Relaxed structures: MnPdNiGa

The amount of Si in MnPdNiGa was varied, by putting it in place of one Ga atom in cells of 32 and 20 atoms. In each cell the atoms and the lattice relaxed.

MnPdNiGa (I-4m2), spin-polarized, relaxed in HSE06 (doubtful: it relaxed to a cell whose proportions differ from the given one's by over 8%):
{"group": "I-4m2", "cell": {"a": 4.134, "c": 6.48}, "sites": [["Ga", "2b", 0, 0, 0.5], ["Mn", "2a", 0, 0, 0], ["Ni", "2d", 0, 0.5, 0.75], ["Pd", "2c", 0, 0.5, 0.25]]}

Si substituting for Ga in MnPdNiGa (I-4m2), 12.5% Si, spin-polarized, relaxed in r2SCAN:
{"group": "I-4m2", "cell": {"a": 7.835, "c": 13.824}, "sites": [["Ga", "2b", 0, 0, 0.5], ["Ga", "4f", 0, 0.5, 0.0003], ["Ga", "8h", 0.2495, 0.2505, 0.25], ["Mn", "2c", 0, 0.5, 0.25], ["Mn", "2d", 0, 0.5, 0.75], ["Mn", "4e", 0, 0, 0.2504], ["Mn", "8g", 0.2493, 0.2493, 0.5], ["Ni", "8i", 0, 0.2458, 0.8791], ["Ni", "8i", 0, 0.2507, 0.3752], ["Pd", "8i", 0, 0.247, 0.123], ["Pd", "8i", 0, 0.251, 0.6251], ["Si", "2a", 0, 0, 0]]}

Si substituting for Ga in MnPdNiGa (I-4m2), 12.5% Si, spin-polarized, relaxed in PBEsol:
{"group": "I-4m2", "cell": {"a": 7.623, "c": 14.13}, "sites": [["Ga", "2b", 0, 0, 0.5], ["Ga", "4f", 0, 0.5, 0.0004], ["Ga", "8h", 0.2498, 0.2502, 0.25], ["Mn", "2c", 0, 0.5, 0.25], ["Mn", "2d", 0, 0.5, 0.75], ["Mn", "4e", 0, 0, 0.2505], ["Mn", "8g", 0.2498, 0.2498, 0], ["Ni", "8i", 0, 0.2467, 0.8782], ["Ni", "8i", 0, 0.2508, 0.375], ["Pd", "8i", 0, 0.2475, 0.1238], ["Pd", "8i", 0, 0.251, 0.625], ["Si", "2a", 0, 0, 0]]}

Si substituting for Ga in MnPdNiGa (I-4m2), 12.5% Si, spin-polarized, relaxed in r2SCAN+rVV10:
{"group": "I-4m2", "cell": {"a": 7.787, "c": 13.824}, "sites": [["Ga", "2b", 0, 0, 0.5], ["Ga", "4f", 0, 0.5, 0.0003], ["Ga", "8h", 0.2496, 0.2504, 0.25], ["Mn", "2c", 0, 0.5, 0.25], ["Mn", "2d", 0, 0.5, 0.75], ["Mn", "4e", 0, 0, 0.2504], ["Mn", "8g", 0.2494, 0.2494, 0.5], ["Ni", "8i", 0, 0.2461, 0.8788], ["Ni", "8i", 0, 0.2507, 0.3752], ["Pd", "8i", 0, 0.2472, 0.1232], ["Pd", "8i", 0, 0.2509, 0.6251], ["Si", "2a", 0, 0, 0]]}

Si substituting for Ga in MnPdNiGa (I-4m2), 20% Si, spin-polarized, relaxed in r2SCAN:
{"group": "I-4", "cell": {"a": 8.758, "c": 6.89}, "sites": [["Ga", "8g", 0.0983, 0.7039, 0.0007], ["Mn", "2a", 0, 0, 0], ["Mn", "8g", 0.1045, 0.6945, 0.5007], ["Ni", "2d", 0, 0.5, 0.75], ["Ni", "8g", 0.0982, 0.1974, 0.2649], ["Pd", "2c", 0, 0.5, 0.25], ["Pd", "8g", 0.098, 0.1975, 0.739], ["Si", "2b", 0, 0, 0.5]]}

Si substituting for Ga in MnPdNiGa (I-4m2), 20% Si, spin-polarized, relaxed in PBEsol:
{"group": "I-4", "cell": {"a": 8.535, "c": 7.027}, "sites": [["Ga", "8g", 0.0986, 0.2982, 0.0001], ["Mn", "2a", 0, 0, 0], ["Mn", "8g", 0.1019, 0.3022, 0.4994], ["Ni", "2c", 0, 0.5, 0.25], ["Ni", "8g", 0.0991, 0.8023, 0.7415], ["Pd", "2d", 0, 0.5, 0.75], ["Pd", "8g", 0.0993, 0.8022, 0.2553], ["Si", "2b", 0, 0, 0.5]]}

Si substituting for Ga in MnPdNiGa (I-4m2), 20% Si, spin-polarized, relaxed in r2SCAN+rVV10:
{"group": "I-4", "cell": {"a": 8.713, "c": 6.881}, "sites": [["Ga", "8g", 0.0983, 0.7038, 0.0006], ["Mn", "2a", 0, 0, 0], ["Mn", "8g", 0.1042, 0.6948, 0.5007], ["Ni", "2d", 0, 0.5, 0.75], ["Ni", "8g", 0.0984, 0.1976, 0.2641], ["Pd", "2c", 0, 0.5, 0.25], ["Pd", "8g", 0.0982, 0.1977, 0.7395], ["Si", "2b", 0, 0, 0.5]]}

Si substituting for Ga in MnPdNiGa (I-4m2), 20% Si, spin-polarized, relaxed in HSE06 (doubtful: it relaxed to a cell whose proportions differ from the given one's by over 8%):
{"group": "I-4", "cell": {"a": 9.172, "c": 6.522}, "sites": [["Ga", "8g", 0.0995, 0.7034, 0.0007], ["Mn", "2a", 0, 0, 0], ["Mn", "8g", 0.1057, 0.6945, 0.5007], ["Ni", "2d", 0, 0.5, 0.75], ["Ni", "8g", 0.0972, 0.1968, 0.2629], ["Pd", "2c", 0, 0.5, 0.25], ["Pd", "8g", 0.0963, 0.196, 0.7378], ["Si", "2b", 0, 0, 0.5]]}
